Relaxed structures: LaIn2BiSe4

In LaIn2BiSe4, one Se atom in 16 (next to 2 Bi, 3 In and 1 La) was replaced by S or As. All runs used one cell of 32 atoms, in which the atoms and the lattice relaxed.

S substituting for Se (next to 2 Bi, 3 In and 1 La) in LaIn2BiSe4 (P2/m), 1 in 16, relaxed in r2SCAN (doubtful: the cells may differ in a second way, such as a distortion that only some of them made, so their differences needn't come from the stated change):
32
Lattice="4.9876 0 7.6727 -7.4839 8.6098 -0.0248 -7.4839 -8.6098 -0.0248" pbc="T T T"
Bi -11.255 -2.153 -0.002
Bi -3.779 -2.132 0.028
Bi -3.779 2.132 0.028
Bi -11.255 2.153 -0.002
Se -10.055 -4.326 1.539
Se -10.055 4.326 1.539
Se -6.153 -6.445 1.578
Se -6.177 -2.18 1.612
Se -10.09 0 1.576
Se -2.578 0 1.579
Se -6.177 2.18 1.612
Se -6.153 6.445 1.578
In -4.971 -4.295 3.779
In -4.972 0 3.833
In -4.971 4.295 3.779
In 2.417 0 3.887
In -8.736 -2.158 4.021
In -8.736 2.158 4.021
In -1.167 -2.043 4.166
In -1.167 2.043 4.166
Se -3.713 -6.48 5.893
Se -0.038 -4.294 5.867
Se -3.663 -2.13 5.893
Se -7.513 0 5.864
Se -3.663 2.13 5.893
Se -0.038 4.294 5.867
Se -3.713 6.48 5.893
S -0.08 0 6.062
La -2.502 -4.309 7.592
La -9.978 0 7.59
La -2.472 0 7.644
La -2.502 4.309 7.592

S substituting for Se (next to 2 Bi, 3 In and 1 La) in LaIn2BiSe4 (P2/m), 1 in 16, relaxed in PBEsol:
32
Lattice="4.9021 0 7.4156 -7.3664 8.5041 -0.017 -7.3664 -8.5041 -0.017" pbc="T T T"
Bi -11.05 -2.128 -0.019
Bi -3.705 -2.093 -0.009
Bi -11.05 2.128 -0.019
Bi -3.705 2.093 -0.009
Se -6.128 -6.37 1.634
Se -6.128 6.37 1.634
Se -9.818 -4.283 1.667
Se -6.153 -2.138 1.652
Se -9.846 0 1.656
Se -2.465 0 1.669
Se -6.153 2.138 1.652
Se -9.818 4.283 1.667
In -4.912 -4.249 3.679
In -8.608 -2.125 3.668
In -1.197 -2.095 3.733
In -4.916 0 3.687
In -8.608 2.125 3.668
In -1.197 2.095 3.733
In -4.912 4.249 3.679
In 2.359 0 3.757
Se -3.703 -6.395 5.707
Se -0.003 -4.242 5.702
Se -3.676 -2.12 5.705
Se -7.342 0 5.715
Se -3.676 2.12 5.705
Se -0.003 4.242 5.702
Se -3.703 6.395 5.707
S 0.012 0 5.89
La -2.471 -4.257 7.376
La -9.823 0 7.367
La -2.425 0 7.371
La -2.471 4.257 7.376

As substituting for Se (next to 2 Bi, 3 In and 1 La) in LaIn2BiSe4 (P2/m), 1 in 16, spin-polarized, relaxed in r2SCAN:
32
Lattice="5.0075 0 7.4733 -7.5048 8.6191 -0.0311 -7.5048 -8.6191 -0.0311" pbc="T T T"
La -7.522 -4.324 -0.005
Bi -11.224 -2.164 0.004
Bi -11.224 2.164 0.004
La -7.522 4.324 -0.005
Se -6.237 -2.136 1.6
Se -6.237 2.136 1.6
Se -6.299 -6.491 1.714
Se -9.993 0 1.749
Se -2.469 0 1.699
Se -6.299 6.491 1.714
Se -9.909 -4.243 1.796
Se -9.909 4.243 1.796
In -1.271 -2.124 3.547
In -1.271 2.124 3.547
In -8.742 -2.181 3.619
In -8.742 2.181 3.619
In -4.984 -4.283 3.694
In -5.022 0 3.692
In -4.984 4.283 3.694
In 2.424 0 3.82
As 0.039 0 5.642
Se -3.733 -6.478 5.711
Se -3.733 6.478 5.711
Se 0.041 -4.325 5.835
Se -3.824 -2.173 5.836
Se -3.824 2.173 5.836
Se 0.041 4.325 5.835
Se -7.392 0 5.876
Bi 1.147 -2.042 7.281
Bi 1.147 2.042 7.281
La -9.998 0 7.399
La -2.509 0 7.436

As substituting for Se (next to 2 Bi, 3 In and 1 La) in LaIn2BiSe4 (P2/m), 1 in 16, spin-polarized, relaxed in PBEsol:
32
Lattice="4.9061 0 7.2839 -7.3759 8.528 -0.0149 -7.3759 -8.528 -0.0149" pbc="T T T"
La -7.383 -4.279 0.016
Bi -11.052 -2.146 0.007
La -14.744 0 -0.03
La -7.366 0 -0.013
Bi -11.052 2.146 0.007
La -7.383 4.279 0.016
Se -6.15 -2.122 1.641
Se -6.15 2.122 1.641
Se -6.153 -6.423 1.703
Se -9.786 -4.228 1.743
Se -9.842 0 1.731
Se -2.453 0 1.68
Se -9.786 4.228 1.743
Se -6.153 6.423 1.703
In -4.906 -4.242 3.625
In -8.606 -2.151 3.582
In -1.269 -2.112 3.583
In -4.927 0 3.634
In -1.269 2.112 3.583
In -8.606 2.151 3.582
In -4.906 4.242 3.625
In 2.397 0 3.706
As 0.005 0 5.461
Se -3.661 -6.41 5.562
Se -0.011 -4.276 5.612
Se -3.692 -2.148 5.634
Se -7.339 0 5.636
Se -3.692 2.148 5.634
Se -0.011 4.276 5.612
Se -3.661 6.41 5.562
Bi 1.133 -2.027 7.139
Bi 1.133 2.027 7.139
